Hexagonal W2TiCN2 from first principles

W2TiCN2 was derived from W2MoCN2 (P-6m2; itself made from WN by substitution) by replacing Mo by Ti.

How was it computed?
PBEsol: plane-wave DFT, gave the structure
MACE-MPA-0: machine-learned potential, relaxed for itself

Computing times, on virtual CPUs of a shared Intel Xeon (Granite Rapids) server
Method | k-points | One run
PBEsol | 16×16×5 | 51 s on 1 CPU
r2SCAN | 16×16×5 | 39 s on 1 CPU
MACE-MPA-0 | n/a | under 1 s on 1 CPU
One run is the wall time to compute the 6-atom cell from scratch, at fixed geometry with those k-points, plus any analysis of its bands, orbitals and charges, which differs between methods.

The formation energy's elemental references include diamond-cubic C. The plasma energy is the unscreened one, from the bands' slopes on the Fermi surface, which was sampled on a fine grid of its own, and not on the k-mesh. It is not the plasmon's energy, which is shifted by transitions between bands. Among metals that have been measured, Drude fits to optical data mostly come within 10% of such values for simple and noble metals. They are up to about 40% lower for transition metals and their compounds, and lower still for strongly correlated ones. The mean over directions is a root mean square, and can be far from the value in any one direction: here the values in the basal plane and along c differ by a factor of up to 2.3. Spin-orbit coupling can matter with W: in tests on metals with 5d elements, it lowered the plasma energy by 5% typically and 17% at most. The resistivity is only the part that phonons cause in a perfect, ordered crystal, by the Boltzmann equation with harmonic phonons and no thermal expansion. In tests, half of 39 compounds measured 1.2 to 2 times PBEsol's, in part from their defects. A third measured more, carbides often several times as much, and a few somewhat less. Spin-orbit coupling is left out, and can matter with W: in tests with Ta, W, Re, Ir and Pt, leaving it out put the resistivity 4 to 36% low. The mean over directions is the inverse of the mean conductivity, and is near a polycrystal's value.

What does the calculation predict?
Formation energy (eV/atom): PBEsol gives −0.898, MACE-MPA-0 gives −0.522
Volume per atom (Å³): PBEsol gives 9.92, MACE-MPA-0 gives 10.04
Resistivity from phonons at 300 K (mean over directions), in μΩ cm: PBEsol gives 22.3
Drude plasma energy (mean over directions), in eV: PBEsol gives 2.57

It has no band gap in PBEsol, and the states at the Fermi level are mainly Ti d and W d.

What is known of its stability?
At 0 K, PBEsol finds no imaginary vibration in a supercell of 108 atoms.

Where are the atoms?
The crystal is hexagonal, P-6m2 (No. 187), with a = 2.866 Å, c = 8.368 Å. Its sites are C 1e (2/3, 1/3, 0); N 2i (2/3, 1/3, 0.331); Ti 1b (0, 0, 1/2); W 2g (0, 0, 0.168).